Relaxed structures from a DFT study of interstitial Cl in BaTiO3 (R3m)

They can include metastable forms and reference structures, such as a clean host or a free molecule. Learned potentials proposed many of the starting structures, and made any amorphous part.

A periodic cell (Ba12ClO36Ti12, charge -1), relaxed in r2SCAN:
61
Lattice="-5.6797 6.5584 -4.6628 2.8399 8.198 4.6628 5.6797 6.5584 -4.6628" pbc="T T T"
O -1.335 12.179 -6.996
O 1.463 12.214 -6.972
Ba 0.039 9.768 -6.908
O 2.921 9.797 -6.893
O 0.008 14.658 -6.937
Ti 2.764 8.184 -5.774
Ti -0.064 12.957 -5.815
O -4.228 8.963 -4.677
O 1.538 9.011 -4.709
Ba 2.834 11.436 -4.651
O 0.057 11.477 -4.67
Ba -0.006 16.279 -4.685
O 1.528 18.761 -4.654
O 4.319 8.921 -4.619
O -1.425 13.824 -4.637
O 1.457 13.914 -4.59
O 2.868 16.338 -4.588
O -1.324 8.934 -4.499
Ba -2.704 11.323 -4.539
O 4.21 13.821 -4.446
Ti 5.658 9.796 -3.578
Ti 2.804 14.755 -3.586
Ti -0.033 9.488 -3.237
O 0.672 7.764 -2.84
Ba -3.089 8.091 -2.411
Ba 5.681 13.045 -2.38
Ba 3.04 8.153 -2.29
O -4.186 10.61 -2.262
O 4.263 10.57 -2.268
O -1.39 10.818 -2.314
O 2.833 12.945 -2.259
O -2.852 13.063 -2.29
Ba 0.034 13.054 -2.343
O -1.335 15.506 -2.282
O 1.464 15.498 -2.27
O 0.135 17.873 -2.311
O -1.406 5.864 -2.248
O 1.443 10.509 -2.213
O 4.323 15.534 -2.25
Cl 1.464 5.485 -2.126
O -0.856 8.68 -1.644
Ti -0.229 6.957 -1.268
Ti -2.786 11.394 -1.257
Ti -0.012 16.332 -1.263
Ti 2.833 11.388 -1.226
Ba 2.815 14.597 -0.129
O 1.371 7.426 0.01
O 4.394 12.188 0.021
O 5.757 14.615 0.038
Ba -2.799 14.705 -0.015
O 0.029 14.658 0.038
O 2.901 9.744 0.091
O 1.478 12.242 0.088
O -1.36 12.275 0.086
O -0.023 4.777 0.156
Ba 0.058 9.939 0.218
Ti 5.857 12.96 0.932
Ti 2.749 8.119 1.12
Ti -0.031 13.109 1.141
Ba 2.786 11.302 2.341
O 1.499 8.913 2.356

A periodic cell (Ba12ClO36Ti12, charge +3), relaxed in r2SCAN:
61
Lattice="-5.6797 6.5584 -4.6628 2.8399 8.198 4.6628 5.6797 6.5584 -4.6628" pbc="T T T"
Ba 0.024 13.117 -9.274
O 1.347 12.338 -7.014
O -2.822 9.823 -6.857
O -1.427 12.36 -6.856
O 1.518 17.26 -6.859
Ti -0.118 13.139 -5.858
Ba 2.433 11.269 -4.967
O -2.833 6.527 -4.608
O -1.434 8.997 -4.552
O 1.329 8.984 -4.579
O 4.282 9.069 -4.556
O -0.103 11.453 -4.587
O -1.391 13.994 -4.606
O 1.445 13.97 -4.588
O 2.895 16.356 -4.589
O 2.866 6.572 -4.505
O 4.248 13.831 -4.512
O 1.446 18.872 -4.464
Ti -0.096 9.785 -3.555
Ti 5.65 9.715 -3.52
Ti 2.681 14.85 -3.514
Cl 4.228 12.338 -3.409
Ba -0.041 3.277 -2.297
O -1.405 5.731 -2.269
Ba -2.875 8.162 -2.304
Ba 2.783 8.207 -2.331
O 5.641 8.256 -2.26
O 4.29 10.79 -2.294
O -2.689 13.124 -2.262
Ba 0.009 13.095 -2.336
O 2.949 13.079 -2.33
O 1.448 15.56 -2.276
Ba 2.791 18.029 -2.334
O 5.672 17.961 -2.315
O 1.39 5.738 -2.195
O -0.047 8.164 -2.216
O -1.402 10.631 -2.233
O 1.458 10.667 -2.228
O -1.354 15.623 -2.248
O 4.325 15.558 -2.237
Ba 6.131 13.301 -1.945
Ti -0.028 6.531 -1.3
Ti -2.752 11.4 -1.211
Ti -0.066 16.433 -1.205
Ti 5.651 16.376 -1.249
Ti 2.688 11.375 -1.052
O 2.889 9.868 0.045
Ba 5.665 9.902 0.008
O 1.442 12.311 0.019
Ba 2.862 14.739 -0.002
O 1.389 2.481 0.081
Ba 2.799 4.923 0.055
O 1.514 7.433 0.136
Ba -0.006 9.775 0.064
O -1.361 12.285 0.066
O 4.317 12.341 0.144
O -0.059 4.982 0.157
Ti 2.878 8.146 1.136
Ti -0.066 13.158 1.067
Ti 5.655 13.108 1.171
O 1.476 9.087 2.433

A periodic cell (Ba12ClO36Ti12, charge +5), relaxed in r2SCAN:
61
Lattice="-5.6797 6.5584 -4.6628 2.8399 8.198 4.6628 5.6797 6.5584 -4.6628" pbc="T T T"
O -1.42 12.243 -6.96
O -2.844 9.747 -6.9
O 2.85 9.843 -6.923
O 1.417 12.269 -6.937
O -0.001 14.668 -6.855
Ti 2.831 8.317 -5.903
Ti 0.059 13.069 -5.88
Ti -2.83 8.217 -5.816
Ba 5.658 6.582 -4.667
O 2.843 6.496 -4.575
O -1.406 9.001 -4.586
O 1.414 9.032 -4.612
O 4.267 9.05 -4.575
O -0.005 11.422 -4.595
Ba 2.86 11.5 -4.631
O -1.482 13.85 -4.553
O 1.466 13.841 -4.577
O 2.785 16.352 -4.582
O -2.846 6.498 -4.546
O -4.268 9.027 -4.548
Ba -0.014 15.905 -4.302
Ti 0.008 9.82 -3.63
Ti 5.674 9.833 -3.649
Ti -2.829 5.021 -3.465
Ti 2.849 14.787 -3.538
Ti 2.831 5.096 -3.368
Ba 5.681 13.566 -2.636
O -1.408 5.744 -2.293
O 1.42 5.72 -2.31
Ba -2.862 8.231 -2.3
O 0.016 8.164 -2.284
Ba 2.871 8.242 -2.299
O -1.48 10.665 -2.262
O 1.48 10.662 -2.263
Ba 0.005 13.085 -2.291
O 2.902 13.076 -2.253
O 4.254 15.66 -2.299
Ba 2.816 18.013 -2.33
O 4.39 10.699 -2.153
O 6.972 10.723 -2.15
O -2.89 13.083 -2.246
O -1.42 15.53 -2.178
O 1.428 15.519 -2.205
Ti -0.047 6.635 -1.276
Ti -2.671 11.532 -1.172
Ti 2.679 11.53 -1.175
Cl 5.69 11.484 -1.089
Ba 2.83 4.932 0.038
O -1.447 7.425 -0.028
O 1.464 7.437 -0.011
Ba 0.002 9.892 -0.021
O 4.4 12.194 -0.011
O 6.959 12.203 -0.032
O 1.461 12.292 0.048
Ba 2.863 14.775 -0.022
O 0.011 4.893 0.087
O 2.889 9.805 0.078
O -1.462 12.289 0.05
Ti 2.827 8.202 1.106
Ba 2.865 11.467 2.331
O 1.418 9.111 2.384

A periodic cell (Ba12ClO36Ti12, atomic moments summing to 0.9 μB), relaxed in r2SCAN:
61
Lattice="-5.6797 6.5584 -4.6628 2.8399 8.198 4.6628 5.6797 6.5584 -4.6628" pbc="T T T"
O -1.332 12.173 -6.98
O 1.465 12.211 -6.964
Ba 0.046 9.764 -6.932
O 2.911 9.779 -6.89
O 0.008 14.645 -6.931
Ti 2.768 8.176 -5.79
Ti -0.07 12.963 -5.82
O -4.231 8.974 -4.674
O 1.517 8.989 -4.688
Ba -0.008 16.274 -4.691
O 1.536 18.747 -4.654
O 4.322 8.938 -4.609
O 0.052 11.426 -4.64
Ba 2.815 11.417 -4.643
O -1.413 13.815 -4.637
O 1.468 13.899 -4.585
O 2.898 16.308 -4.614
O -1.326 8.952 -4.522
Ba -2.73 11.344 -4.539
O 4.222 13.807 -4.45
Ti 5.645 9.821 -3.578
Ti 2.773 14.758 -3.561
Ti -0.029 9.622 -3.359
O 0.581 7.832 -2.772
Ba -3.072 8.102 -2.405
Ba 5.687 13.05 -2.355
Ba 3.027 8.173 -2.291
O -4.189 10.61 -2.268
O 4.274 10.58 -2.278
O -1.386 10.784 -2.326
O 2.842 12.966 -2.253
O -2.838 13.057 -2.279
Ba 0.023 13.058 -2.335
O -1.337 15.51 -2.278
O 1.47 15.502 -2.287
O 0.122 17.882 -2.311
Cl 1.461 5.53 -2.176
O -1.402 5.834 -2.217
O 1.452 10.538 -2.229
O 4.327 15.528 -2.246
O -0.741 8.613 -1.716
Ti -2.789 11.395 -1.269
Ti -0.037 16.351 -1.255
Ti 2.832 11.406 -1.221
Ti -0.253 6.822 -1.145
Ba 2.808 14.615 -0.118
O 1.385 7.392 0.031
O 4.397 12.187 0.019
O 5.766 14.616 0.043
Ba -2.801 14.712 -0.008
O -0.024 4.817 0.126
O 2.899 9.732 0.083
O 1.484 12.246 0.087
O -1.352 12.268 0.081
O 0.038 14.665 0.05
Ba 0.07 9.93 0.204
Ti 5.864 12.951 0.928
Ti 2.751 8.124 1.13
Ti -0.04 13.106 1.136
Ba 2.776 11.303 2.334
O 1.495 8.914 2.362

A periodic cell (Ba12ClO36Ti12, charge +2, atomic moments summing to 0.9 μB), relaxed in r2SCAN:
61
Lattice="-5.6797 6.5584 -4.6628 2.8399 8.198 4.6628 5.6797 6.5584 -4.6628" pbc="T T T"
Ba -0.026 9.85 -6.961
O 1.392 12.296 -6.957
O -2.887 9.784 -6.891
O 2.847 9.816 -6.915
O -1.449 12.315 -6.874
O -0.057 14.702 -6.912
Ti -0.063 13.09 -5.927
Ti -2.981 8.267 -5.789
Ba -0.043 6.6 -4.687
Ba 2.783 11.527 -4.662
O 2.959 16.429 -4.652
O -2.808 6.526 -4.576
O 2.753 6.533 -4.562
Ba 5.64 6.577 -4.637
O -4.285 8.959 -4.646
O -1.398 9.028 -4.588
O 1.412 9.023 -4.609
O 4.202 8.977 -4.615
O 0.024 11.439 -4.595
O -1.498 13.865 -4.557
O 1.445 13.99 -4.616
Ti 0.017 9.823 -3.619
Ti 2.726 14.896 -3.565
Ti -2.746 5.015 -3.47
Ti 2.604 5.009 -3.464
Ti 5.464 9.868 -3.546
Ba 5.443 13.35 -2.47
Ba 0.098 13.177 -2.355
O 1.455 15.585 -2.355
Ba -0.047 3.258 -2.307
O -1.433 5.735 -2.287
Ba -2.878 8.201 -2.319
O 0.015 8.152 -2.268
Ba 2.797 8.2 -2.291
O -1.267 10.624 -2.303
O 4.268 10.64 -2.272
O 2.83 13.089 -2.261
O 4.236 15.643 -2.285
O 1.358 5.722 -2.238
O 1.488 10.668 -2.242
O -2.721 13.038 -2.228
O -1.436 15.527 -2.197
Ti -0.073 6.645 -1.175
Ti -2.313 11.516 -1.165
Ti 2.777 11.533 -1.212
Ti 5.636 16.443 -1.221
Cl 6.856 11.48 -1.086
Ba 2.805 4.914 0.007
O -1.435 7.388 -0.032
Ba 0.101 9.823 0.046
O -0.084 4.856 0.057
O 1.385 7.327 0.091
O 2.8 9.73 0.135
O -1.292 12.302 0.078
O 1.449 12.306 0.068
O 4.27 12.284 0.085
Ba 5.406 9.582 0.208
O 7.055 12.47 0.322
Ti 2.777 8.131 1.167
O 1.375 3.935 2.136
O 1.369 8.972 2.424

A periodic cell (Ba12ClO36Ti12, charge +4, atomic moments summing to 0.9 μB), relaxed in r2SCAN:
61
Lattice="-5.6797 6.5584 -4.6628 2.8399 8.198 4.6628 5.6797 6.5584 -4.6628" pbc="T T T"
Ba 0.021 13.117 -9.278
O 1.344 12.329 -7.013
O -2.832 9.816 -6.866
O -1.432 12.356 -6.863
O 1.501 17.261 -6.87
Ti -0.123 13.113 -5.847
Ba 2.428 11.267 -4.965
O -2.833 6.523 -4.602
O -1.434 8.999 -4.556
O 1.324 8.981 -4.584
O -0.104 11.461 -4.595
O -1.392 13.992 -4.605
O 1.459 13.959 -4.585
O 2.893 16.356 -4.597
O 2.862 6.566 -4.5
O 4.286 9.089 -4.55
O 4.256 13.803 -4.488
O 1.438 18.879 -4.468
Ti -0.098 9.777 -3.562
Ti 5.68 9.689 -3.498
Ti 2.684 14.862 -3.509
Cl 4.244 12.321 -3.413
Ba -0.042 3.283 -2.284
Ba -2.87 8.153 -2.301
Ba 2.791 8.212 -2.335
O 5.645 8.254 -2.255
O 4.297 10.817 -2.314
O -2.695 13.126 -2.265
Ba 0.01 13.095 -2.333
O 2.971 13.063 -2.349
O -1.362 15.619 -2.252
O 1.446 15.557 -2.281
Ba 2.786 18.031 -2.335
O 5.662 17.955 -2.31
O -1.403 5.739 -2.245
O 1.388 5.735 -2.2
O -0.041 8.175 -2.219
O -1.41 10.636 -2.24
O 1.478 10.679 -2.232
O 4.317 15.54 -2.243
Ba 6.131 13.311 -1.949
Ti -0.01 6.549 -1.306
Ti -2.748 11.4 -1.215
Ti -0.069 16.432 -1.212
Ti 5.652 16.381 -1.248
Ti 2.689 11.384 -1.026
O 2.888 9.864 0.046
Ba 5.67 9.901 0.012
O 1.44 12.308 0.031
Ba 2.857 14.74 -0.001
O 1.395 2.482 0.082
Ba 2.803 4.922 0.051
O 1.501 7.434 0.134
Ba -0.003 9.783 0.063
O -1.37 12.285 0.062
O 4.307 12.335 0.115
O -0.078 5.007 0.187
Ti 2.889 8.148 1.134
Ti -0.08 13.162 1.069
Ti 5.66 13.115 1.165
O 1.468 9.095 2.439

A periodic cell (Ba26ClO78Ti26, charge -1), relaxed in r2SCAN:
131
Lattice="-2.8399 11.4772 -4.6628 -8.5196 -1.6396 -9.3255 -5.6797 6.5584 9.3255" pbc="T T T"
O -9.944 4.076 -11.512
O -9.936 9.016 -11.543
Ti -11.341 9.804 -10.554
Ba -8.524 -1.615 -9.319
Ba -8.537 8.197 -9.296
O -8.52 3.26 -9.196
O -9.963 5.722 -9.182
O -11.334 8.159 -9.193
O -12.843 10.647 -9.221
O -9.933 10.654 -9.199
O -7.147 10.663 -9.209
O -14.177 13.106 -9.188
Ti -8.487 1.659 -8.212
Ti -11.347 6.53 -8.182
Ti -8.522 11.477 -8.233
Ba -11.373 9.821 -6.969
Ba -5.676 9.864 -6.99
O -8.465 -0.046 -6.868
O -9.969 2.478 -6.867
O -7.098 2.459 -6.876
O -11.371 4.88 -6.879
Ba -8.53 4.892 -6.949
O -9.915 7.362 -6.856
O -7.124 7.36 -6.872
O -8.526 9.754 -6.899
O -12.761 12.301 -6.882
O -9.981 12.3 -6.869
O -5.722 4.871 -6.826
O -12.785 7.393 -6.849
Ti -5.684 3.272 -5.88
Ti -8.508 8.167 -5.881
Ti -11.399 13.084 -5.887
Ti -11.392 3.284 -5.845
Ba -8.547 11.411 -4.746
Ba -8.525 1.622 -4.632
Ba -11.367 6.546 -4.626
Ba -5.676 6.498 -4.614
O -7.021 8.971 -4.604
O -4.18 8.961 -4.59
O -11.401 11.443 -4.573
O -5.618 11.383 -4.583
Ba -14.233 11.454 -4.64
O -12.851 13.957 -4.576
O -5.705 1.6 -4.531
O -9.917 4.097 -4.541
O -7.136 4.08 -4.521
O -4.245 4.085 -4.539
O -8.528 6.509 -4.546
O -12.745 9.039 -4.535
O -9.95 9.042 -4.511
O -15.609 13.943 -4.532
O -9.901 13.918 -4.461
Ti -5.548 9.683 -3.653
Ti -14.256 14.789 -3.564
Ti -8.51 4.886 -3.545
Ti -2.876 4.884 -3.515
Ti -11.376 9.837 -3.548
O -7.894 12.816 -2.799
Ba -11.668 13.093 -2.375
O -4.225 0.8 -2.251
O -2.786 3.231 -2.281
Ba -11.361 3.296 -2.301
Ba -8.563 8.072 -2.294
Ba -2.848 8.148 -2.273
Ba -14.213 8.203 -2.287
O -5.604 8.157 -2.303
Ba -5.506 13.156 -2.309
O -8.523 3.243 -2.196
Ba -5.696 3.258 -2.232
O -9.98 5.738 -2.206
O -7.094 5.739 -2.242
O -4.253 5.708 -2.247
O -12.746 5.783 -2.219
O -11.337 8.206 -2.208
O -4.168 10.636 -2.238
O -12.846 10.652 -2.207
O -9.97 10.884 -2.197
O -14.297 13.062 -2.19
O -12.783 15.606 -2.224
Cl -7.107 10.527 -2.082
O -9.449 13.69 -1.605
Ti -5.691 6.452 -1.153
Ti -11.353 6.574 -1.205
Ti -14.26 11.445 -1.196
Ti -8.796 11.981 -1.231
Ti -2.929 1.677 -1.148
O -4.153 2.503 -0.073
Ba -8.5 4.892 0.032
O -5.662 4.997 0.021
Ba -11.336 9.862 0.026
O -1.348 2.47 0.104
O -11.396 4.899 0.108
Ba -2.891 4.88 0.058
O -9.936 7.349 0.104
O -12.782 7.407 0.117
O -7.116 7.388 0.094
O -4.213 7.401 0.126
O -12.785 12.315 0.136
O -7.18 12.441 0.078
O -11.39 14.739 0.137
O -8.566 9.749 0.228
Ba -5.592 9.752 0.169
Ba -8.474 14.954 0.24
O -10.018 12.245 0.276
Ti -8.528 8.191 1.11
Ti -5.725 13.105 1.084
Ti -11.422 13.165 1.127
Ti -5.799 3.037 1.45
O -7.162 4.343 2.334
Ba -5.676 6.546 2.364
Ba -11.36 6.565 2.358
O -5.699 11.445 2.423
Ba -8.533 11.458 2.364
O -4.272 4.058 2.482
O -8.584 6.58 2.493
O -9.994 9.018 2.475
O -7.06 9.007 2.472
O -7.095 13.939 2.46
O -9.914 13.959 2.476
O -8.494 16.378 2.503
Ti -8.53 4.955 3.415
Ti -5.716 9.833 3.479
Ti -8.503 14.727 3.463
Ba -8.537 8.203 4.712
O -7.078 5.786 4.778
O -4.242 5.774 4.77
O -5.661 8.206 4.775
O -7.097 10.661 4.763
O -8.5 13.063 4.78
Ti -5.736 6.649 5.832
O -7.036 7.363 7.051

A periodic cell (Ba26ClO78Ti26, charge +1), relaxed in r2SCAN:
131
Lattice="-2.8399 11.4772 -4.6628 -8.5196 -1.6396 -9.3255 -5.6797 6.5584 9.3255" pbc="T T T"
O -9.95 4.131 -11.524
O -9.972 9.041 -11.536
Ti -11.401 9.83 -10.557
Ba -8.532 -1.598 -9.326
Ba -8.589 8.225 -9.288
O -8.556 3.273 -9.198
O -9.986 5.774 -9.2
O -11.382 8.198 -9.201
O -12.857 10.665 -9.219
O -9.939 10.688 -9.201
O -7.137 10.674 -9.241
Ti -8.568 1.665 -8.2
Ti -11.396 6.566 -8.2
Ti -8.573 11.517 -8.225
Ba -11.407 9.871 -6.962
Ba -5.711 9.887 -7.003
O -8.529 -0.017 -6.87
O -9.988 2.508 -6.879
O -7.125 2.479 -6.86
O -11.383 4.947 -6.878
Ba -8.588 4.926 -6.942
O -12.808 7.419 -6.865
O -9.933 7.424 -6.855
O -7.13 7.395 -6.895
O -8.541 9.808 -6.88
O -12.777 12.334 -6.859
O -9.993 12.336 -6.89
O -5.759 4.905 -6.831
Ti -11.448 3.337 -5.865
Ti -5.733 3.294 -5.873
Ti -11.422 13.166 -5.893
Ti -8.614 8.249 -5.827
Ba -8.597 11.517 -4.742
Ba -8.58 1.651 -4.634
Ba -5.714 6.536 -4.629
Ba -11.406 6.578 -4.621
O -7.032 9.014 -4.589
O -4.214 8.99 -4.595
O -5.641 11.425 -4.604
Ba -14.227 11.495 -4.627
O -5.72 1.622 -4.54
O -9.948 4.14 -4.543
O -7.162 4.115 -4.528
O -4.26 4.13 -4.526
O -8.545 6.552 -4.544
O -12.758 9.055 -4.518
O -9.934 9.055 -4.528
O -11.366 11.463 -4.509
O -15.612 13.968 -4.543
O -12.833 13.969 -4.545
Ti -5.564 9.773 -3.698
Ti -8.567 4.921 -3.561
Ti -14.265 14.779 -3.564
Ti -2.861 4.924 -3.527
Ti -11.412 9.876 -3.505
O -8.072 13.233 -2.866
O -4.247 0.837 -2.258
Ba -11.403 3.297 -2.323
Ba -5.72 3.313 -2.313
O -2.812 3.275 -2.279
Ba -8.6 8.123 -2.287
Ba -14.241 8.215 -2.293
Ba -2.845 8.195 -2.29
O -4.222 10.661 -2.252
Ba -11.497 13.143 -2.303
Ba -5.58 13.249 -2.299
O -8.568 3.282 -2.224
O -12.777 5.762 -2.22
O -9.995 5.761 -2.208
O -7.102 5.785 -2.214
O -4.298 5.772 -2.221
O -11.396 8.17 -2.197
O -5.671 8.191 -2.244
O -12.842 10.682 -2.206
Cl -7.155 10.729 -2.204
O -14.243 13.104 -2.201
O -12.764 15.622 -2.206
O -10.039 10.632 -2.078
O -8.934 13.096 -1.736
Ti -5.697 6.584 -1.251
Ti -2.948 1.723 -1.184
Ti -11.413 6.564 -1.226
Ti -14.257 11.496 -1.206
Ti -8.917 11.388 -0.785
O -4.203 2.554 -0.093
Ba -8.596 4.95 0.008
Ba -2.87 4.948 0.037
O -1.4 2.487 0.102
O -7.135 2.565 0.088
O -11.392 4.91 0.122
O -5.69 4.985 0.064
O -12.834 7.4 0.125
O -9.952 7.404 0.139
O -7.175 7.436 0.131
O -4.259 7.427 0.125
Ba -11.508 9.786 0.101
Ba -5.656 9.812 0.146
O -12.811 12.339 0.138
O -11.382 14.741 0.099
O -5.728 14.732 0.111
Ba -8.543 14.857 0.106
O -8.601 9.825 0.218
O -7.17 12.295 0.22
O -10.083 12.24 0.282
Ti -5.844 3.461 1.118
Ti -5.759 13.107 1.099
Ti -8.569 8.121 1.177
Ti -11.547 13.203 1.219
O -7.132 4.174 2.381
O -4.28 4.2 2.431
Ba -11.419 6.57 2.364
O -8.559 6.574 2.449
Ba -5.708 6.616 2.39
O -8.531 16.372 2.446
O -10.018 9.037 2.484
O -7.096 9.054 2.48
Ba -8.562 11.473 2.481
O -5.691 11.468 2.475
O -9.944 13.963 2.451
O -7.129 13.954 2.461
Ti -8.533 14.748 3.419
Ti -8.596 4.949 3.483
Ti -5.715 9.862 3.473
O -7.104 5.771 4.749
Ba -8.556 8.228 4.714
O -4.281 5.771 4.757
O -5.69 8.203 4.773
O -7.121 10.696 4.78
O -8.528 13.097 4.785
Ti -5.771 6.63 5.816
O -7.079 7.378 7.041

A periodic cell (Ba26ClO78Ti26, charge +3), relaxed in r2SCAN:
131
Lattice="-2.8399 11.4772 -4.6628 -8.5196 -1.6396 -9.3255 -5.6797 6.5584 9.3255" pbc="T T T"
O -9.949 4.084 -11.56
O -9.993 9.053 -11.536
Ti -11.372 9.822 -10.551
Ba -8.516 8.174 -9.279
O -14.178 13.127 -9.263
O -8.604 3.329 -9.153
O -11.355 8.178 -9.244
O -7.13 10.643 -9.227
O -12.802 10.686 -9.216
O -9.929 10.676 -9.227
O -9.965 5.64 -9.128
Ti -8.537 1.508 -8.185
Ti -11.533 6.682 -8.169
Ti -8.525 11.439 -8.237
Cl -10 4.158 -8.033
O -11.26 4.893 -6.971
Ba -5.68 9.807 -6.986
Ba -11.365 9.864 -6.962
O -8.55 0.044 -6.9
O -7.022 2.491 -6.856
O -9.944 2.576 -6.933
O -12.758 7.347 -6.908
O -9.892 7.424 -6.874
O -7.085 7.491 -6.857
O -8.545 9.852 -6.893
O -12.776 12.316 -6.893
O -9.987 12.323 -6.89
Ba -8.065 5.145 -6.61
Ti -5.602 3.211 -5.881
Ti -8.539 8.264 -5.885
Ti -11.379 13.105 -5.893
Ti -11.499 3.168 -5.683
Ba -14.205 11.484 -4.651
O -5.656 1.606 -4.557
Ba -8.503 1.669 -4.632
O -4.201 4.081 -4.566
Ba -11.333 6.561 -4.631
Ba -5.639 6.593 -4.612
O -12.761 9.015 -4.564
O -9.972 9.044 -4.556
Ba -2.85 11.447 -4.648
Ba -8.55 11.477 -4.644
O -5.669 11.461 -4.578
O -9.901 4.131 -4.521
O -7.094 4.121 -4.452
O -8.513 6.564 -4.478
O -4.292 9.033 -4.545
O -7.09 9.07 -4.545
O -11.395 11.439 -4.549
O -15.62 13.941 -4.539
O -12.846 13.941 -4.531
O -9.982 13.916 -4.538
Ti -2.857 4.925 -3.612
Ti -11.376 9.821 -3.575
Ti -5.704 9.839 -3.574
Ti -14.222 14.762 -3.566
Ti -8.542 4.92 -3.485
O -2.84 3.149 -2.301
Ba -5.73 3.242 -2.341
Ba -11.359 3.279 -2.277
O -4.354 5.771 -2.312
Ba -14.226 8.179 -2.303
Ba -8.551 8.219 -2.315
Ba -2.874 8.184 -2.316
Ba -11.406 13.091 -2.309
Ba -5.726 13.105 -2.33
O -4.238 0.78 -2.238
O -8.541 3.26 -2.186
O -12.763 5.751 -2.226
O -9.982 5.753 -2.194
O -7.124 5.775 -2.183
O -11.378 8.172 -2.226
O -5.712 8.195 -2.228
O -12.836 10.64 -2.2
O -9.94 10.673 -2.217
O -7.135 10.693 -2.227
O -4.241 10.699 -2.212
O -14.262 13.076 -2.17
O -8.552 13.097 -2.221
O -12.777 15.571 -2.213
Ti -2.875 1.544 -1.256
Ti -14.216 11.446 -1.277
Ti -11.376 6.563 -1.245
Ti -5.773 6.598 -1.24
Ti -8.557 11.466 -1.247
Ba -3.244 4.663 -0.309
Ba -8.557 4.912 0.036
Ba -11.378 9.844 0.043
Ba -5.737 9.852 -0.001
Ba -8.552 14.733 0.028
O -4.36 2.397 0.097
O -1.403 2.471 0.105
O -11.396 4.893 0.125
O -5.77 4.855 0.117
O -12.829 7.433 0.103
O -9.93 7.396 0.115
O -7.12 7.396 0.1
O -4.245 7.406 0.106
O -8.531 9.813 0.11
O -12.724 12.324 0.148
O -9.941 12.315 0.092
O -7.057 12.333 0.113
O -11.343 14.737 0.095
Ti -5.792 3.221 1.12
Ti -8.552 8.188 1.088
Ti -5.672 13.034 1.146
Ti -11.311 13.129 1.075
Ba -5.719 6.526 2.34
Ba -8.519 11.477 2.331
O -7.139 4.076 2.44
Ba -11.361 6.539 2.352
O -8.516 6.506 2.432
O -9.912 8.989 2.439
O -7.036 9.031 2.441
O -5.658 11.452 2.415
O -9.891 13.962 2.431
O -7.105 13.953 2.429
O -8.492 16.372 2.419
O -4.227 4.121 2.459
O -11.229 11.438 2.466
Ti -8.553 4.89 3.424
Ti -8.501 14.763 3.409
Ti -5.754 9.85 3.494
O -4.23 5.76 4.715
Ba -8.521 8.163 4.675
O -7.082 10.652 4.724
O -8.507 13.07 4.747
O -7.042 5.75 4.767
O -5.665 8.17 4.762
Ti -5.735 6.581 5.795
O -7.097 7.341 7.075
